Sn5ZnO6 (Pmm2)

The starting structure is that of SnO (P4/nmm), with 1/6 of the Sn replaced by Zn in one ordered arrangement.

VASP relaxed the cell in PBE+D3(BJ), with PBE PAW potentials (O, Zn, Sn_d), a 520 eV cutoff, Gaussian smearing of 0.02 eV. That geometry also served for the hybrid PBE0@PBE (GPAW). A copy was also relaxed with the machine-learned potential SevenNet-0+D3(BJ).

The PBE0@PBE k-mesh misses a band edge, which was reached by a step of 0.43 eV along the PBE+D3(BJ) bands.

data_Sn5ZnO6
_symmetry_space_group_name_H-M 'Pmm2'
_symmetry_Int_Tables_number 25
_cell_length_a 3.826
_cell_length_b 11.614
_cell_length_c 4.713
_cell_angle_alpha 90
_cell_angle_beta 90
_cell_angle_gamma 90
loop_
_atom_site_label
_atom_site_fract_x
_atom_site_fract_y
_atom_site_fract_z
O1 0.5 0 0.9851
O2 0 0.166 0.9889
O3 0.5 0.3306 0.9885
O4 0 0.5 0.0027
Zn1 0.5 0.5 0.8778
Sn1 0 0 0.2329
Sn2 0.5 0.1665 0.74
Sn3 0 0.3295 0.2333

At 0 K, PBE+D3(BJ) finds no imaginary vibration at the zone centre.

Band gap (eV): PBE+D3(BJ) gives 0.25, PBE0@PBE gives 1.29
Formation energy (eV/atom): PBE+D3(BJ) gives −1.297, SevenNet-0+D3(BJ) gives −1.342
Volume per atom (Å³): PBE+D3(BJ) gives 17.45, SevenNet-0+D3(BJ) gives 16.35
Mean static permittivity: PBE+D3(BJ) gives 17.8
Bulk modulus (GPa): PBE+D3(BJ) gives 37, SevenNet-0+D3(BJ) gives 26

Computing times, on virtual CPUs of a shared server
Method | k-points | One run
PBE+D3(BJ) (VASP) | 7×2×6 | not given
PBE0@PBE (GPAW) | 4×1×3 | 3.1 min on 4 CPUs
SevenNet-0+D3(BJ) | n/a | under 1 s on 1 CPU
One run is the wall time to compute the 12-atom cell from scratch, at fixed geometry with those k-points, plus any analysis of its bands, orbitals and charges, which differs between methods.